Relaxed structures: SrCu2Sb2

Films of SrCu2Sb2 with (100) faces were cut to different thicknesses. Each has the bulk's composition, and bare surfaces. Indices refer to the conventional cell of the ordered crystal (P4/nmm). The in-plane lattice was held at the bulk's, and all atoms relaxed.

SrCu2Sb2 (P4/nmm), relaxed in PBE (VASP):
{"group": "P4/nmm", "origin": 2, "cell": {"a": 4.594, "c": 10.891}, "sites": [["Cu", "2a", 0.25, 0.75, 0], ["Cu", "2c", 0.25, 0.25, 0.3658], ["Sb", "2b", 0.25, 0.75, 0.5], ["Sb", "2c", 0.25, 0.25, 0.1287], ["Sr", "2c", 0.25, 0.25, 0.7648]]}

SrCu2Sb2 (P4/nmm), relaxed in vdW-DF (SIESTA):
{"group": "P4/nmm", "origin": 2, "cell": {"a": 4.68, "c": 11.317}, "sites": [["Cu", "2a", 0.25, 0.75, 0], ["Cu", "2c", 0.25, 0.25, 0.3612], ["Sb", "2b", 0.25, 0.75, 0.5], ["Sb", "2c", 0.25, 0.25, 0.1299], ["Sr", "2c", 0.25, 0.25, 0.7666]]}

The (100) surface of SrCu2Sb2 (P4/nmm), 4.6 Å film, relaxed in PBE (VASP):
10
Lattice="4.5938 0 0 0 10.8911 0 0 0 15.2969" pbc="T T F"
Sb 0 5.513 6.152
Sb 2.297 9.304 6.478
Sr 2.297 3.036 6.653
Cu 2.297 6.63 6.693
Cu 0 10.553 7.093
Cu 2.297 0.338 8.204
Cu 0 4.261 8.604
Sr 0 7.855 8.644
Sb 0 1.588 8.819
Sb 2.297 5.378 9.145

The (100) surface of SrCu2Sb2 (P4/nmm), 4.6 Å film, relaxed in vdW-DF (SIESTA):
10
Lattice="4.68 0 0 0 11.3191 0 0 0 15.2969" pbc="T T F"
Sb 0 5.649 6.056
Sb 2.34 9.67 6.378
Cu 2.34 6.859 6.627
Sr 2.34 3.161 6.778
Cu 0 11.023 7.062
Cu 2.34 0.296 8.234
Sr 0 8.158 8.519
Cu 0 4.46 8.67
Sb 0 1.649 8.918
Sb 2.34 5.67 9.241

The (100) surface of SrCu2Sb2 (P4/nmm), 6.9 Å film, relaxed in PBE (VASP):
15
Lattice="4.5938 0 0 0 10.8911 0 0 0 17.5938" pbc="T T F"
Sb 0 5.442 6.312
Sb 2.297 9.535 6.343
Sr 2.297 2.751 6.625
Cu 2.297 6.911 6.562
Cu 0 10.638 6.945
Sb 0 1.546 8.797
Cu 0 4.198 8.797
Sb 2.297 5.496 8.797
Sr 0 8.108 8.797
Cu 2.297 10.739 8.797
Cu 0 10.638 10.649
Sr 2.297 2.751 10.969
Cu 2.297 6.911 11.032
Sb 0 5.442 11.282
Sb 2.297 9.535 11.251

The (100) surface of SrCu2Sb2 (P4/nmm), 6.9 Å film, relaxed in vdW-DF (SIESTA):
15
Lattice="4.68 0 0 0 11.3191 0 0 0 17.5938" pbc="T T F"
Sb 0 5.596 6.184
Sb 2.34 9.894 6.254
Cu 2.34 7.2 6.469
Sr 2.34 2.922 6.655
Cu 0 11.05 7.01
Sb 0 1.702 8.797
Cu 0 4.41 8.797
Sb 2.34 5.747 8.797
Sr 0 8.381 8.797
Cu 2.34 11.034 8.797
Cu 0 11.05 10.584
Sr 2.34 2.922 10.938
Cu 2.34 7.2 11.125
Sb 2.34 9.894 11.34
Sb 0 5.596 11.41

The (100) surface of SrCu2Sb2 (P4/nmm), 9.2 Å film, relaxed in PBE (VASP):
20
Lattice="4.5938 0 0 0 10.8911 0 0 0 19.8907" pbc="T T F"
Sb 0 5.458 6.306
Sb 2.297 9.556 6.304
Cu 2.297 6.917 6.545
Sr 2.297 2.629 6.688
Cu 0 10.692 6.931
Cu 0 4.07 8.676
Sr 0 8.16 8.706
Cu 2.297 10.828 8.652
Sb 2.297 5.452 8.763
Sb 0 1.459 8.913
Sb 2.297 9.432 10.978
Sb 0 5.439 11.128
Cu 0 0.063 11.239
Sr 2.297 2.731 11.184
Cu 2.297 6.821 11.215
Cu 2.297 0.199 12.959
Sr 0 8.262 13.203
Cu 0 3.974 13.346
Sb 0 1.335 13.587
Sb 2.297 5.434 13.585

The (100) surface of SrCu2Sb2 (P4/nmm), 9.2 Å film, relaxed in vdW-DF (SIESTA):
20
Lattice="4.68 0 0 0 11.3191 0 0 0 19.8907" pbc="T T F"
Sb 0 5.579 6.115
Sb 2.34 9.942 6.173
Cu 2.34 7.219 6.432
Sr 2.34 2.753 6.694
Cu 0 11.138 6.913
Cu 0 4.23 8.614
Sr 0 8.468 8.635
Cu 2.34 11.247 8.605
Sb 2.34 5.7 8.723
Sb 0 1.561 8.929
Sb 2.34 9.758 10.962
Sb 0 5.619 11.168
Cu 0 0.072 11.286
Sr 2.34 2.851 11.256
Cu 2.34 7.089 11.277
Cu 2.34 0.181 12.978
Sr 0 8.566 13.196
Cu 0 4.1 13.459
Sb 0 1.377 13.717
Sb 2.34 5.74 13.776

The (100) surface of SrCu2Sb2 (P4/nmm), 11.5 Å film, relaxed in PBE (VASP):
25
Lattice="4.5938 0 0 0 10.8911 0 0 0 22.1877" pbc="T T F"
Sb 0 5.479 6.319
Sb 2.297 9.618 6.328
Cu 2.297 7.011 6.567
Sr 2.297 2.547 6.676
Cu 0 10.712 6.901
Cu 0 4.07 8.677
Sb 2.297 5.457 8.677
Sr 0 8.224 8.778
Cu 2.297 10.799 8.761
Sb 0 1.463 8.891
Sr 2.297 2.659 11.094
Sb 0 5.423 11.094
Cu 2.297 6.851 11.094
Sb 2.297 9.451 11.094
Cu 0 10.845 11.094
Sb 0 1.463 13.296
Sr 0 8.224 13.41
Cu 2.297 10.799 13.426
Cu 0 4.07 13.511
Sb 2.297 5.457 13.511
Cu 0 10.712 15.287
Sr 2.297 2.547 15.511
Cu 2.297 7.011 15.621
Sb 0 5.479 15.868
Sb 2.297 9.618 15.86

The (100) surface of SrCu2Sb2 (P4/nmm), 11.5 Å film, relaxed in vdW-DF (SIESTA):
25
Lattice="4.68 0 0 0 11.3191 0 0 0 22.1877" pbc="T T F"
Sb 0 5.613 6.14
Sb 2.34 10.041 6.165
Cu 2.34 7.378 6.447
Sr 2.34 2.602 6.661
Cu 0 11.167 6.878
Cu 0 4.209 8.612
Sb 2.34 5.683 8.551
Sr 0 8.543 8.712
Cu 2.34 11.177 8.718
Sb 0 1.555 8.897
Sr 2.34 2.812 11.094
Sb 0 5.642 11.094
Cu 2.34 7.126 11.094
Sb 2.34 9.774 11.094
Cu 0 11.222 11.094
Sb 0 1.555 13.291
Sr 0 8.543 13.475
Cu 2.34 11.177 13.469
Cu 0 4.209 13.576
Sb 2.34 5.683 13.637
Cu 0 11.167 15.31
Sr 2.34 2.602 15.527
Cu 2.34 7.378 15.74
Sb 0 5.613 16.048
Sb 2.34 10.041 16.023
